Relaxed structures: InGaTe2

Films of InGaTe2 with (100) faces were cut to different thicknesses. Each has the bulk's composition, and bare surfaces. The in-plane lattice was held at the bulk's, and all atoms relaxed.

InGaTe2 (I4/mcm), relaxed in r2SCAN+rVV10:
{"group": "I4/mcm", "cell": {"a": 8.402, "c": 6.743}, "sites": [["Ga", "4b", 0, 0.5, 0.25], ["In", "4a", 0, 0, 0.25], ["Te", "8h", 0.1719, 0.3281, 0.5]]}

The (100) surface of InGaTe2 (I4/mcm), 4.1 Å film, relaxed in r2SCAN:
8
Lattice="8.5399 0 0 0 6.7851 0 0 0 15.9205" pbc="T T F"
Te 1.477 0 6.548
Te 7.063 3.393 6.548
Ga 0 1.696 7.96
In 4.27 1.696 7.96
Ga 0 5.089 7.96
In 4.27 5.089 7.96
Te 7.063 0 9.372
Te 1.477 3.393 9.372

The (100) surface of InGaTe2 (I4/mcm), 4.1 Å film, relaxed in PBEsol:
8
Lattice="8.264 0 0 0 6.6776 0 0 0 15.9205" pbc="T T F"
Te 1.463 0 6.517
Te 6.801 3.339 6.517
Ga 0 1.669 7.96
In 4.132 1.669 7.96
Ga 0 5.008 7.96
In 4.132 5.008 7.96
Te 6.801 0 9.404
Te 1.463 3.339 9.404

The (100) surface of InGaTe2 (I4/mcm), 4.1 Å film, relaxed in r2SCAN+rVV10:
8
Lattice="8.402 0 0 0 6.742 0 0 0 15.9205" pbc="T T F"
Te 1.461 0 6.529
Te 6.941 3.371 6.529
Ga 0 1.686 7.96
In 4.201 1.686 7.96
Ga 0 5.057 7.96
In 4.201 5.057 7.96
Te 6.941 0 9.392
Te 1.461 3.371 9.392

The (100) surface of InGaTe2 (I4/mcm), 8.3 Å film, relaxed in r2SCAN:
16
Lattice="8.5399 0 0 0 6.7851 0 0 0 20.0526" pbc="T T F"
Te 1.462 0 6.467
Te 7.078 3.393 6.467
Ga 0 1.696 7.811
Ga 0 5.089 7.811
In 4.27 1.696 8.159
In 4.27 5.089 8.159
Te 7.129 0 9.36
Te 1.411 3.393 9.36
Te 2.859 0 10.693
Te 5.681 3.393 10.693
In 0 1.696 11.893
In 0 5.089 11.893
Ga 4.27 1.696 12.241
Ga 4.27 5.089 12.241
Te 5.731 0 13.586
Te 2.808 3.393 13.586

The (100) surface of InGaTe2 (I4/mcm), 8.3 Å film, relaxed in PBEsol:
16
Lattice="8.264 0 0 0 6.6776 0 0 0 20.0526" pbc="T T F"
Te 1.468 0 6.534
Te 6.796 3.339 6.534
Ga 0 1.669 7.912
Ga 0 5.008 7.912
In 4.132 1.669 8.104
In 4.132 5.008 8.104
Te 6.832 0 9.456
Te 1.432 3.339 9.456
Te 2.7 0 10.597
Te 5.564 3.339 10.597
In 0 1.669 11.949
In 0 5.008 11.949
Ga 4.132 1.669 12.14
Ga 4.132 5.008 12.14
Te 5.6 0 13.518
Te 2.664 3.339 13.518

The (100) surface of InGaTe2 (I4/mcm), 8.3 Å film, relaxed in r2SCAN+rVV10:
16
Lattice="8.402 0 0 0 6.742 0 0 0 20.0526" pbc="T T F"
Te 1.452 0 6.486
Te 6.951 3.371 6.486
Ga 0 1.686 7.851
Ga 0 5.057 7.851
In 4.201 1.686 8.125
In 4.201 5.057 8.125
Te 6.991 0 9.397
Te 1.411 3.371 9.397
Te 2.79 0 10.656
Te 5.612 3.371 10.656
In 0 1.686 11.928
In 0 5.057 11.928
Ga 4.201 1.686 12.201
Ga 4.201 5.057 12.201
Te 5.653 0 13.566
Te 2.749 3.371 13.566

The (100) surface of InGaTe2 (I4/mcm), 12.4 Å film, relaxed in r2SCAN:
24
Lattice="8.5399 0 0 0 6.7851 0 0 0 24.1847" pbc="T T F"
Te 1.451 0 6.437
Te 7.089 3.393 6.437
Ga 0 1.696 7.804
Ga 0 5.089 7.804
In 4.27 1.696 8.033
In 4.27 5.089 8.033
Te 7.1 0 9.309
Te 1.439 3.393 9.309
Te 2.841 0 10.631
Te 5.699 3.393 10.631
In 0 1.696 12.092
Ga 4.27 1.696 12.092
In 0 5.089 12.092
Ga 4.27 5.089 12.092
Te 5.699 0 13.553
Te 2.841 3.393 13.553
Te 1.439 0 14.875
Te 7.1 3.393 14.875
In 4.27 1.696 16.152
In 4.27 5.089 16.152
Ga 0 1.696 16.381
Ga 0 5.089 16.381
Te 7.089 0 17.748
Te 1.451 3.393 17.748

The (100) surface of InGaTe2 (I4/mcm), 12.4 Å film, relaxed in PBEsol:
24
Lattice="8.264 0 0 0 6.6776 0 0 0 24.1847" pbc="T T F"
Te 1.454 0 6.546
Te 6.81 3.339 6.546
Ga 0 1.669 7.938
Ga 0 5.008 7.938
In 4.132 1.669 8.083
In 4.132 5.008 8.083
Te 6.806 0 9.447
Te 1.458 3.339 9.447
Te 2.69 0 10.609
Te 5.574 3.339 10.609
In 0 1.669 12.092
Ga 4.132 1.669 12.092
In 0 5.008 12.092
Ga 4.132 5.008 12.092
Te 5.574 0 13.575
Te 2.69 3.339 13.575
Te 1.458 0 14.737
Te 6.806 3.339 14.737
In 4.132 1.669 16.102
In 4.132 5.008 16.102
Ga 0 1.669 16.247
Ga 0 5.008 16.247
Te 6.81 0 17.639
Te 1.454 3.339 17.639

The (100) surface of InGaTe2 (I4/mcm), 12.4 Å film, relaxed in r2SCAN+rVV10:
24
Lattice="8.402 0 0 0 6.742 0 0 0 24.1847" pbc="T T F"
Te 1.442 0 6.471
Te 6.96 3.371 6.471
Ga 0 1.686 7.853
Ga 0 5.057 7.853
In 4.201 1.686 8.044
In 4.201 5.057 8.044
Te 6.965 0 9.362
Te 1.437 3.371 9.362
Te 2.774 0 10.627
Te 5.628 3.371 10.627
In 0 1.686 12.092
Ga 4.201 1.686 12.092
In 0 5.057 12.092
Ga 4.201 5.057 12.092
Te 5.628 0 13.558
Te 2.774 3.371 13.558
Te 1.437 0 14.823
Te 6.965 3.371 14.823
In 4.201 1.686 16.14
In 4.201 5.057 16.14
Ga 0 1.686 16.331
Ga 0 5.057 16.331
Te 6.96 0 17.713
Te 1.442 3.371 17.713

The (100) surface of InGaTe2 (I4/mcm), 16.5 Å film, relaxed in r2SCAN:
32
Lattice="8.5399 0 0 0 6.7851 0 0 0 28.3168" pbc="T T F"
Te 1.457 0 6.354
Te 7.083 3.393 6.354
Ga 0 1.696 7.713
Ga 0 5.089 7.713
In 4.27 1.696 7.98
In 4.27 5.089 7.98
Te 7.107 0 9.228
Te 1.433 3.393 9.228
Te 2.852 0 10.577
Te 5.688 3.393 10.577
In 0 1.696 11.947
In 0 5.089 11.947
Ga 4.27 1.696 12.061
Ga 4.27 5.089 12.061
Te 5.725 0 13.474
Te 2.815 3.393 13.474
Te 1.455 0 14.842
Te 7.085 3.393 14.842
Ga 0 1.696 16.256
Ga 0 5.089 16.256
In 4.27 1.696 16.37
In 4.27 5.089 16.37
Te 7.122 0 17.74
Te 1.418 3.393 17.74
Te 2.837 0 19.089
Te 5.703 3.393 19.089
In 0 1.696 20.336
In 0 5.089 20.336
Ga 4.27 1.696 20.604
Ga 4.27 5.089 20.604
Te 5.727 0 21.963
Te 2.813 3.393 21.963

The (100) surface of InGaTe2 (I4/mcm), 16.5 Å film, relaxed in PBEsol:
32
Lattice="8.264 0 0 0 6.6776 0 0 0 28.3168" pbc="T T F"
Te 1.463 0 6.556
Te 6.801 3.339 6.556
Ga 0 1.669 7.941
Ga 0 5.008 7.941
In 4.132 1.669 8.104
In 4.132 5.008 8.104
Te 6.815 0 9.46
Te 1.449 3.339 9.46
Te 2.696 0 10.626
Te 5.568 3.339 10.626
In 0 1.669 12.072
Ga 4.132 1.669 12.118
In 0 5.008 12.072
Ga 4.132 5.008 12.118
Te 5.603 0 13.566
Te 2.661 3.339 13.566
Te 1.471 0 14.751
Te 6.793 3.339 14.751
Ga 0 1.669 16.199
In 4.132 1.669 16.244
Ga 0 5.008 16.199
In 4.132 5.008 16.244
Te 6.828 0 17.69
Te 1.436 3.339 17.69
Te 2.683 0 18.857
Te 5.581 3.339 18.857
In 0 1.669 20.213
In 0 5.008 20.213
Ga 4.132 1.669 20.376
Ga 4.132 5.008 20.376
Te 5.595 0 21.761
Te 2.669 3.339 21.761

The (100) surface of InGaTe2 (I4/mcm), 16.5 Å film, relaxed in r2SCAN+rVV10:
32
Lattice="8.402 0 0 0 6.742 0 0 0 28.3168" pbc="T T F"
Te 1.447 0 6.423
Te 6.955 3.371 6.423
Ga 0 1.686 7.8
Ga 0 5.057 7.8
In 4.201 1.686 8.013
In 4.201 5.057 8.013
Te 6.969 0 9.315
Te 1.433 3.371 9.315
Te 2.782 0 10.597
Te 5.62 3.371 10.597
In 0 1.686 12.004
In 0 5.057 12.004
Ga 4.201 1.686 12.078
Ga 4.201 5.057 12.078
Te 5.654 0 13.504
Te 2.748 3.371 13.504
Te 1.453 0 14.813
Te 6.949 3.371 14.813
Ga 0 1.686 16.238
Ga 0 5.057 16.238
In 4.201 1.686 16.313
In 4.201 5.057 16.313
Te 6.983 0 17.719
Te 1.419 3.371 17.719
Te 2.768 0 19.002
Te 5.634 3.371 19.002
In 0 1.686 20.304
In 0 5.057 20.304
Ga 4.201 1.686 20.516
Ga 4.201 5.057 20.516
Te 5.648 0 21.893
Te 2.754 3.371 21.893
